Relaxed structures: HfRhNiZn

Films of HfRhNiZn with (100) faces were cut to different thicknesses. Each has the bulk's composition, and bare surfaces. The in-plane lattice was held at the bulk's, and all atoms relaxed.

HfRhNiZn (I-4m2), relaxed in r2SCAN+rVV10:
{"group": "I-4m2", "cell": {"a": 4.05, "c": 6.952}, "sites": [["Hf", "2a", 0, 0, 0], ["Ni", "2d", 0, 0.5, 0.75], ["Rh", "2c", 0, 0.5, 0.25], ["Zn", "2b", 0, 0, 0.5]]}

The (100) surface of HfRhNiZn (I-4m2), 4.0 Å film, relaxed in r2SCAN:
8
Lattice="6.9721 0 0 0 4.0666 0 0 0 15.016" pbc="T T F"
Zn 6.836 2.033 6.433
Rh 1.654 0 6.505
Hf 3.631 2.033 6.497
Ni 5.309 0 6.787
Ni 1.823 2.033 8.229
Hf 0.145 0 8.519
Rh 5.14 2.033 8.511
Zn 3.35 0 8.583

The (100) surface of HfRhNiZn (I-4m2), 4.0 Å film, relaxed in PBEsol:
8
Lattice="6.988 0 0 0 4.0325 0 0 0 15.016" pbc="T T F"
Zn 6.876 2.016 6.43
Rh 1.666 0 6.541
Hf 3.603 2.016 6.49
Ni 5.326 0 6.765
Ni 1.832 2.016 8.251
Hf 0.109 0 8.526
Rh 5.16 2.016 8.475
Zn 3.382 0 8.586

The (100) surface of HfRhNiZn (I-4m2), 4.0 Å film, relaxed in r2SCAN+rVV10:
8
Lattice="6.9526 0 0 0 4.0501 0 0 0 15.016" pbc="T T F"
Zn 6.817 2.025 6.435
Rh 1.646 0 6.505
Hf 3.62 2.025 6.49
Ni 5.298 0 6.787
Ni 1.822 2.025 8.229
Hf 0.144 0 8.526
Rh 5.122 2.025 8.511
Zn 3.341 0 8.581

The (100) surface of HfRhNiZn (I-4m2), 6.0 Å film, relaxed in r2SCAN:
12
Lattice="6.9721 0 0 0 4.0666 0 0 0 17.0319" pbc="T T F"
Hf 3.524 2.033 6.434
Zn 6.889 2.033 6.354
Rh 1.733 0 6.558
Ni 5.229 0 6.702
Hf 0.065 0 8.516
Zn 3.444 0 8.516
Ni 1.905 2.033 8.516
Rh 5.157 2.033 8.516
Ni 5.229 0 10.33
Rh 1.733 0 10.474
Hf 3.524 2.033 10.598
Zn 6.889 2.033 10.678

The (100) surface of HfRhNiZn (I-4m2), 6.0 Å film, relaxed in PBEsol:
12
Lattice="6.988 0 0 0 4.0325 0 0 0 17.0319" pbc="T T F"
Hf 3.523 2.016 6.436
Zn 6.914 2.016 6.374
Rh 1.745 0 6.582
Ni 5.238 0 6.717
Hf 0.055 0 8.516
Zn 3.456 0 8.516
Ni 1.914 2.016 8.516
Rh 5.158 2.016 8.516
Ni 5.238 0 10.315
Rh 1.745 0 10.45
Hf 3.523 2.016 10.596
Zn 6.914 2.016 10.658

The (100) surface of HfRhNiZn (I-4m2), 6.0 Å film, relaxed in r2SCAN+rVV10:
12
Lattice="6.9526 0 0 0 4.0501 0 0 0 17.0319" pbc="T T F"
Hf 3.515 2.025 6.431
Zn 6.868 2.025 6.357
Rh 1.726 0 6.562
Ni 5.217 0 6.704
Hf 0.064 0 8.516
Zn 3.434 0 8.516
Ni 1.901 2.025 8.516
Rh 5.141 2.025 8.516
Ni 5.217 0 10.328
Rh 1.726 0 10.47
Hf 3.515 2.025 10.6
Zn 6.868 2.025 10.675

The (100) surface of HfRhNiZn (I-4m2), 8.1 Å film, relaxed in r2SCAN:
16
Lattice="6.9721 0 0 0 4.0666 0 0 0 19.0479" pbc="T T F"
Zn 6.876 2.033 6.314
Hf 3.524 2.033 6.439
Rh 1.722 0 6.545
Ni 5.231 0 6.675
Hf 0.03 0 8.49
Zn 3.47 0 8.486
Ni 1.818 2.033 8.46
Rh 5.217 2.033 8.518
Rh 1.731 0 10.53
Ni 5.304 0 10.588
Hf 3.516 2.033 10.558
Zn 6.956 2.033 10.562
Ni 1.745 2.033 12.373
Rh 5.208 2.033 12.503
Hf 0.038 0 12.609
Zn 3.39 0 12.734

The (100) surface of HfRhNiZn (I-4m2), 8.1 Å film, relaxed in PBEsol:
16
Lattice="6.988 0 0 0 4.0325 0 0 0 19.0479" pbc="T T F"
Zn 6.907 2.016 6.344
Hf 3.52 2.016 6.454
Rh 1.736 0 6.579
Ni 5.24 0 6.698
Hf 0.026 0 8.5
Zn 3.479 0 8.503
Ni 1.822 2.016 8.475
Rh 5.222 2.016 8.518
Rh 1.728 0 10.53
Hf 3.52 2.016 10.548
Zn 6.973 2.016 10.545
Ni 5.316 0 10.573
Ni 1.746 2.016 12.35
Rh 5.23 2.016 12.469
Hf 0.026 0 12.594
Zn 3.413 0 12.704

The (100) surface of HfRhNiZn (I-4m2), 8.1 Å film, relaxed in r2SCAN+rVV10:
16
Lattice="6.9526 0 0 0 4.0501 0 0 0 19.0479" pbc="T T F"
Zn 6.857 2.025 6.322
Hf 3.515 2.025 6.44
Rh 1.714 0 6.552
Ni 5.219 0 6.68
Hf 0.03 0 8.496
Zn 3.46 0 8.488
Ni 1.813 2.025 8.465
Rh 5.202 2.025 8.522
Rh 1.726 0 10.526
Ni 5.289 0 10.583
Hf 3.506 2.025 10.552
Zn 6.937 2.025 10.56
Ni 1.743 2.025 12.368
Rh 5.191 2.025 12.496
Hf 0.038 0 12.607
Zn 3.381 0 12.726

The (100) surface of HfRhNiZn (I-4m2), 10.1 Å film, relaxed in r2SCAN:
20
Lattice="6.9721 0 0 0 4.0666 0 0 0 21.0638" pbc="T T F"
Zn 6.884 2.033 6.323
Hf 3.524 2.033 6.422
Rh 1.717 0 6.549
Ni 5.233 0 6.656
Hf 0.017 0 8.498
Zn 3.466 0 8.463
Ni 1.818 2.033 8.471
Rh 5.201 2.033 8.508
Rh 1.775 0 10.532
Ni 5.221 0 10.532
Zn 0.02 2.033 10.532
Hf 3.498 2.033 10.532
Hf 0.017 0 12.566
Zn 3.466 0 12.601
Ni 1.818 2.033 12.593
Rh 5.201 2.033 12.556
Ni 5.233 0 14.408
Rh 1.717 0 14.515
Hf 3.524 2.033 14.642
Zn 6.884 2.033 14.74

The (100) surface of HfRhNiZn (I-4m2), 10.1 Å film, relaxed in PBEsol:
20
Lattice="6.988 0 0 0 4.0325 0 0 0 21.0638" pbc="T T F"
Hf 3.52 2.016 6.445
Zn 6.913 2.016 6.359
Rh 1.73 0 6.589
Ni 5.244 0 6.688
Hf 0.013 0 8.514
Zn 3.477 0 8.486
Ni 1.823 2.016 8.49
Rh 5.209 2.016 8.518
Rh 1.773 0 10.532
Ni 5.234 0 10.532
Zn 0.014 2.016 10.532
Hf 3.507 2.016 10.532
Hf 0.013 0 12.549
Rh 5.209 2.016 12.546
Zn 3.477 0 12.578
Ni 1.823 2.016 12.574
Ni 5.244 0 14.376
Rh 1.73 0 14.475
Hf 3.52 2.016 14.619
Zn 6.913 2.016 14.705

The (100) surface of HfRhNiZn (I-4m2), 10.1 Å film, relaxed in r2SCAN+rVV10:
20
Lattice="6.9526 0 0 0 4.0501 0 0 0 21.0638" pbc="T T F"
Zn 6.864 2.025 6.334
Hf 3.515 2.025 6.427
Rh 1.709 0 6.56
Ni 5.222 0 6.666
Hf 0.017 0 8.507
Zn 3.457 0 8.469
Ni 1.813 2.025 8.479
Rh 5.186 2.025 8.515
Rh 1.77 0 10.532
Ni 5.207 0 10.532
Zn 0.019 2.025 10.532
Hf 3.489 2.025 10.532
Rh 5.186 2.025 12.549
Hf 0.017 0 12.557
Zn 3.457 0 12.595
Ni 1.813 2.025 12.585
Ni 5.222 0 14.397
Rh 1.709 0 14.504
Hf 3.515 2.025 14.637
Zn 6.864 2.025 14.73
